Relaxed structures: NbSb2

Biaxial strain was applied to NbSb2 in the (010) plane. Positive strain is tensile. The atoms and the rest of the lattice relaxed, so that the only stress is the imposed one.

NbSb2 (C2/m), -1.2% biaxial strain in the (010) plane, relaxed in r2SCAN (VASP):
{"group": "C2/m", "cell": {"a": 10.162, "b": 3.708, "c": 8.296, "beta": 120.08}, "sites": [["Nb", "4i", 0.1516, 0, 0.1898], ["Sb", "4i", 0.095, 0.5, 0.8888], ["Sb", "4i", 0.1495, 0, 0.5367]]}

NbSb2 (C2/m), -1.2% biaxial strain in the (010) plane, relaxed in PBE (VASP):
{"group": "C2/m", "cell": {"a": 10.222, "b": 3.704, "c": 8.311, "beta": 120.07}, "sites": [["Nb", "4i", 0.1512, 0, 0.189], ["Sb", "4i", 0.0945, 0.5, 0.8864], ["Sb", "4i", 0.1496, 0, 0.5368]]}

NbSb2 (C2/m), -2.4% biaxial strain in the (010) plane, relaxed in r2SCAN (VASP):
{"group": "C2/m", "cell": {"a": 10.038, "b": 3.747, "c": 8.195, "beta": 120.08}, "sites": [["Nb", "4i", 0.1514, 0, 0.1888], ["Sb", "4i", 0.0944, 0.5, 0.887], ["Sb", "4i", 0.1503, 0, 0.5379]]}

NbSb2 (C2/m), -2.4% biaxial strain in the (010) plane, relaxed in PBE (VASP):
{"group": "C2/m", "cell": {"a": 10.098, "b": 3.743, "c": 8.21, "beta": 120.07}, "sites": [["Nb", "4i", 0.1509, 0, 0.1881], ["Sb", "4i", 0.094, 0.5, 0.8847], ["Sb", "4i", 0.1503, 0, 0.5381]]}

NbSb2 (C2/m), -3.6% biaxial strain in the (010) plane, relaxed in r2SCAN (VASP):
{"group": "C2/m", "cell": {"a": 9.915, "b": 3.789, "c": 8.095, "beta": 120.08}, "sites": [["Nb", "4i", 0.1511, 0, 0.1879], ["Sb", "4i", 0.0937, 0.5, 0.8852], ["Sb", "4i", 0.1513, 0, 0.5396]]}

NbSb2 (C2/m), -3.6% biaxial strain in the (010) plane, relaxed in PBE (VASP):
{"group": "C2/m", "cell": {"a": 9.974, "b": 3.787, "c": 8.109, "beta": 120.07}, "sites": [["Nb", "4i", 0.1506, 0, 0.1871], ["Sb", "4i", 0.0932, 0.5, 0.883], ["Sb", "4i", 0.1513, 0, 0.5398]]}

NbSb2 (C2/m), -3.6% biaxial strain in the (010) plane, other dimensions held, relaxed in r2SCAN (VASP):
{"group": "C2/m", "cell": {"a": 9.915, "b": 3.675, "c": 8.095, "beta": 120.08}, "sites": [["Nb", "4i", 0.1514, 0, 0.1885], ["Sb", "4i", 0.0941, 0.5, 0.8844], ["Sb", "4i", 0.1496, 0, 0.5376]]}

NbSb2 (C2/m), -3.6% biaxial strain in the (010) plane, other dimensions held, relaxed in PBE (VASP):
{"group": "C2/m", "cell": {"a": 9.974, "b": 3.669, "c": 8.109, "beta": 120.07}, "sites": [["Nb", "4i", 0.151, 0, 0.1878], ["Sb", "4i", 0.0937, 0.5, 0.8821], ["Sb", "4i", 0.1496, 0, 0.5377]]}
